Crystal record: Ba2Sc2MnO6 (I4/mmm)

The starting structure is that of Tl2Ba2CuO6 (I4/mmm), with Tl replaced by Sc and Cu replaced by Mn.

How was it computed?
The geometry is from PBEsol (VASP, 520 eV cutoff) under symmetry constraints. Values from the machine-learned potential PET-OMat-S follow a separate relaxation.

Computing times, on virtual CPUs of a shared server
Method | k-points | One run
PBEsol (VASP) | 8×8×8 | 3.5 min on 12 CPUs
rSCAN (VASP) | 8×8×8 | 26 min on 12 CPUs
PET-OMat-S | n/a | under 1 s on 1 CPU
One run is the wall time to compute the 11-atom cell from scratch, at fixed geometry with those k-points, plus any analysis of its bands, orbitals and charges, which differs between methods.

A machine-learned potential finds that this structure, once disturbed, distorts and gains at least 229 meV per atom. The density of states is a broadened average over interpolated bands, and can be 20% or more from the value at the Fermi level itself. The orbitals' densities at the program's own Fermi level add up to more than the PBEsol density of states. Two such values in three are over 10% too low, and some by half. PBEsol often misses the gap of magnetic compounds like this one. The formation energy's elemental references include antiferromagnetic fcc Mn. The spins were started parallel, and another order may lie lower.

Where are the atoms?
The crystal is tetragonal (I4/mmm). Its primitive cell in JSON:
{"lattice_angstrom": [[0.0, -3.6764, 0.0], [-3.6764, 0.0, 0.0], [1.8382, -1.8382, -11.8608]], "species": ["O", "O", "O", "O", "O", "O", "Sc", "Sc", "Mn", "Ba", "Ba"], "fractional": [[0.791, 0.209, 0.418], [0.209, 0.791, 0.582], [0.3769, 0.6231, 0.2463], [0.6231, 0.3769, 0.7537], [0.5, 0.0, 0.0], [0.0, 0.5, 0.0], [0.7045, 0.2955, 0.5911], [0.2955, 0.7045, 0.4089], [0.5, 0.5, 0.0], [0.9115, 0.0885, 0.177], [0.0885, 0.9115, 0.823]]}

What does the calculation predict?
Formation energy (eV/atom): PBEsol gives −2.605
Spin moment per atom (μB): PBEsol gives 0.35
Volume per atom (Å³): PBEsol gives 14.57, PET-OMat-S gives 15.51
Density of states within 0.4 eV of E_F (states/eV per atom): PBEsol gives 0.22

It has no band gap in PBEsol, and the states at the Fermi level are mainly Mn d and Sc d.

What is known of its stability?
At 0 K, PET-OMat-S finds it unstable, with imaginary vibration at the zone centre (down to 221i cm⁻¹).